Crystal record: BaSrYTaO6 (F-43m)

BaSrYTaO6 was derived from BaSrDyNbO6 (F-43m) by replacing Nb by Ta, then replacing Dy by Y.

How was it computed?
Structure relaxed by PBE in the program VASP. Relaxed separately: the machine-learned potential SevenNet-l3i5.

Computing times, on virtual CPUs of a shared server
Method | k-points | One run
PBE (VASP) | 6×6×6 | 49 s on 4 CPUs
SevenNet-l3i5 | n/a | under 1 s on 1 CPU
One run is the wall time to compute the 10-atom cell from scratch, at fixed geometry with those k-points, plus any analysis of its bands, orbitals and charges, which differs between methods.

A machine-learned potential finds that this structure, once disturbed, distorts and gains at least 22 meV per atom.

Where are the atoms?
data_BaSrYTaO6
_symmetry_space_group_name_H-M 'F-43m'
_symmetry_Int_Tables_number 216
_cell_length_a 8.468
_cell_length_b 8.468
_cell_length_c 8.468
_cell_angle_alpha 90
_cell_angle_beta 90
_cell_angle_gamma 90
loop_
_atom_site_label
_atom_site_fract_x
_atom_site_fract_y
_atom_site_fract_z
O1 0 0 0.2633
Sr1 0.25 0.25 0.75
Ta1 0 0 0.5
Ba1 0.25 0.25 0.25
Y1 0 0 0

Y has 6 O at 2.23 Å; Ta has 6 O at 2.00 Å.

What does the calculation predict?
Method | Band gap (eV) | Formation energy (eV/atom) | Volume per atom (Å³)
PBE | 3.42 | −3.157 | 15.18
SevenNet-l3i5 | n/a | −3.135 | 15.27

In PBE the gap is direct; the valence edge is mainly O p; the conduction edge is mainly Ta d and Y d.

What is known of its stability?
At 0 K, SevenNet-l3i5 finds it unstable, with imaginary vibration at the zone centre (down to 145i cm⁻¹).